Computed properties of CrW3Si8 (C222)

CrW3Si8 was derived from CrSi2 (Fddd) by replacing 75% of the Cr by W in an ordered pattern.

Our DFT code relaxed the cell in r2SCAN, with our DFT code's soft PAW datasets, plane waves to 500 eV, Gaussian smearing of 0.1 eV. A copy was also relaxed with the hybrid HSE06 (our DFT code), PBEsol (our DFT code) and the machine-learned potential SevenNet-l3i5.

Computing times, on virtual CPUs of a shared AMD EPYC server
Method | k-points | One run
r2SCAN (our DFT code) | 7×5×5 | 68 s on 1 CPU
PBEsol (our DFT code) | 7×5×5 | 32 s on 1 CPU
LAK (VASP) | 7×5×5 | not given
HSE06 (our DFT code) | 7×5×5 | 71 s on 4 CPUs
SevenNet-l3i5 | n/a | under 1 s on 1 CPU
PBEsol+DMFT (w2dynamics) | 8×6×6 | not given
One run is the wall time to compute the 12-atom cell from scratch, at fixed geometry with those k-points, plus any analysis of its bands, orbitals and charges, which differs between methods. DMFT's k-points and times are for primitive cells, which can have fewer atoms, and one run covers its bands and all the iterations of its loop.

The properties listed below are for a state with no moment on Cr. HSE06 tends to make a metal's bands too wide and its moments too large, so a GGA is often nearer to measurement. The density of states is a broadened average over interpolated bands, and can be 20% or more from the value at the Fermi level itself.

{"space_group": "C222 (No. 21)", "abc_angstrom": [7.843, 8.79, 4.512], "angles": [90, 90, 90], "sites": [["Si", "4e", 0.1667, 0, 0], ["Si", "4f", 0.341, 0, 0.5], ["Si", "8l", 0.084, 0.7452, 0.2432], ["W", "2d", 0, 0, 0.5], ["Cr", "2b", 0, 0.5, 0], ["W", "4k", 0.25, 0.25, 0.2546]]}

Property | Method and value
Formation energy (eV/atom) | r2SCAN gives −0.171, HSE06 gives −0.160, PBEsol gives −0.340, SevenNet-l3i5 gives −0.302
Volume per atom (Å³) | r2SCAN gives 12.96, HSE06 gives 12.89, PBEsol gives 12.94, SevenNet-l3i5 gives 13.46
Bulk modulus (GPa) | SevenNet-l3i5 gives 190
Density of states within 0.4 eV of E_F (states/eV per atom) | r2SCAN gives 0.28, HSE06 gives 0.18, PBEsol gives 0.32

It has no band gap in r2SCAN, and the states at the Fermi level are mainly W d and Cr d. It has none in HSE06 either. Dynamical mean-field theory (PBEsol+DMFT in w2dynamics; U = 4.5 eV and J = 0.7 eV on Cr d) describes the paramagnet at 600 K. Such results depend on U and J. The paramagnet is a Fermi liquid. It has a mass enhancement of 1.1 and no large unscreened d moment.

At 0 K, r2SCAN finds it unstable, with imaginary vibration at the zone centre (down to 41i cm⁻¹).